Relaxed structures: AgGaS2

The amount of Zn in AgGaS2 was varied, by putting it in place of one Ag atom in cells of 32 and 16 atoms. In each cell the atoms and the lattice relaxed.

AgGaS2 (I-42d), relaxed in AM05 (SIESTA):
{"group": "I-42d", "cell": {"a": 5.708, "c": 10.504}, "sites": [["Ag", "4a", 0, 0, 0], ["Ga", "4b", 0, 0, 0.5], ["S", "8d", 0.2182, 0.75, 0.625]]}

Zn substituting for Ag in AgGaS2 (I-42d), 12.5% Zn, relaxed in r2SCAN (VASP):
{"group": "I-4", "cell": {"a": 8.083, "c": 21.088}, "sites": [["Ag", "2a", 0, 0, 0], ["Ag", "2c", 0, 0.5, 0.25], ["Ag", "2d", 0, 0.5, 0.75], ["Ag", "8g", 0.2452, 0.7485, 0.6237], ["Ga", "4e", 0, 0, 0.2477], ["Ga", "4f", 0, 0.5, 0.0011], ["Ga", "8g", 0.2439, 0.7492, 0.3742], ["S", "8g", 0.0151, 0.7699, 0.3111], ["S", "8g", 0.0184, 0.2685, 0.0633], ["S", "8g", 0.0203, 0.7662, 0.814], ["S", "8g", 0.0216, 0.2537, 0.5587], ["Zn", "2b", 0, 0, 0.5]]}

Zn substituting for Ag in AgGaS2 (I-42d), 12.5% Zn, relaxed in PBEsol (VASP):
{"group": "I-4", "cell": {"a": 7.955, "c": 21.242}, "sites": [["Ag", "2a", 0, 0, 0], ["Ag", "2c", 0, 0.5, 0.25], ["Ag", "2d", 0, 0.5, 0.75], ["Ag", "8g", 0.2448, 0.7491, 0.6234], ["Ga", "4e", 0, 0, 0.2479], ["Ga", "4f", 0, 0.5, 0.0018], ["Ga", "8g", 0.2444, 0.7487, 0.3739], ["S", "8g", 0.0115, 0.7666, 0.3113], ["S", "8g", 0.015, 0.2645, 0.0634], ["S", "8g", 0.0162, 0.763, 0.8139], ["S", "8g", 0.0187, 0.2532, 0.5592], ["Zn", "2b", 0, 0, 0.5]]}

Zn substituting for Ag in AgGaS2 (I-42d), 12.5% Zn, relaxed in AM05 (SIESTA):
{"group": "I-4", "cell": {"a": 8.028, "c": 21.328}, "sites": [["Ag", "2a", 0, 0, 0], ["Ag", "2c", 0, 0.5, 0.25], ["Ag", "2d", 0, 0.5, 0.75], ["Ag", "8g", 0.2456, 0.749, 0.6232], ["Ga", "4e", 0, 0, 0.2475], ["Ga", "4f", 0, 0.5, 0.0015], ["Ga", "8g", 0.243, 0.749, 0.3737], ["S", "8g", 0.0105, 0.7666, 0.311], ["S", "8g", 0.0154, 0.2643, 0.0635], ["S", "8g", 0.0166, 0.7623, 0.8142], ["S", "8g", 0.0184, 0.2504, 0.5592], ["Zn", "2b", 0, 0, 0.5]]}

Zn substituting for Ag in AgGaS2 (I-42d), 25% Zn, relaxed in r2SCAN (VASP):
16
Lattice="-2.82 -2.7685 -5.3233 -2.82 -2.7685 5.3233 -5.8465 5.744 0" pbc="T T T"
S -6.949 1.436 -4.095
S -4.385 -1.297 -3.916
Ga -5.692 -2.717 -2.59
Zn -2.872 0.052 -2.607
Ga -5.795 2.924 -2.649
S -1.583 -1.434 -1.402
S -4.16 1.537 -1.402
S -4.272 -3.976 -1.337
S -7.112 -1.457 -1.337
Ga -2.898 -2.705 -0.019
Ag -5.749 0.211 0.061
Ag -5.841 5.636 0.061
S -7.461 1.643 1.228
S -4.178 -1.368 1.408
Ag -5.795 2.924 2.646
Ga -5.665 0.04 5.304

Zn substituting for Ag in AgGaS2 (I-42d), 25% Zn, relaxed in PBEsol (VASP):
16
Lattice="-2.7858 -2.7568 -5.3719 -2.7858 -2.7568 5.3719 -5.6904 5.6328 0" pbc="T T T"
S -6.865 1.39 -4.118
S -4.29 -1.313 -3.947
Ga -5.601 -2.727 -2.617
Zn -2.816 0.03 -2.638
S -1.523 -1.428 -1.396
S -4.108 1.487 -1.396
S -4.198 -3.993 -1.344
S -7.005 -1.461 -1.344
Ga -2.845 -2.711 -0.014
Ag -5.617 0.115 0.036
Ag -5.704 5.578 0.036
S -7.242 1.546 1.254
S -4.126 -1.384 1.425
Ga -8.447 0.089 2.663
Ag -5.661 2.846 2.672
Ga -5.572 0.014 5.358

Zn substituting for Ag in AgGaS2 (I-42d), 25% Zn, relaxed in AM05 (SIESTA):
16
Lattice="-2.812 -2.763 -5.4016 -2.812 -2.763 5.4016 -5.7753 5.6768 0" pbc="T T T"
S -6.929 1.395 -4.154
S -4.32 -1.317 -3.97
Zn -2.85 0.038 -2.664
Ga -5.737 2.876 -2.699
Ga -5.662 -2.725 -2.622
S -4.246 -4.015 -1.357
S -7.078 -1.436 -1.357
S -1.565 -1.403 -1.395
S -4.135 1.479 -1.395
Ga -2.895 -2.703 -0.021
Ag -5.701 0.16 0.056
Ag -5.774 5.593 0.056
S -7.358 1.594 1.247
S -4.191 -1.37 1.432
Ag -5.737 2.876 2.659
Ga -5.616 0.016 5.381
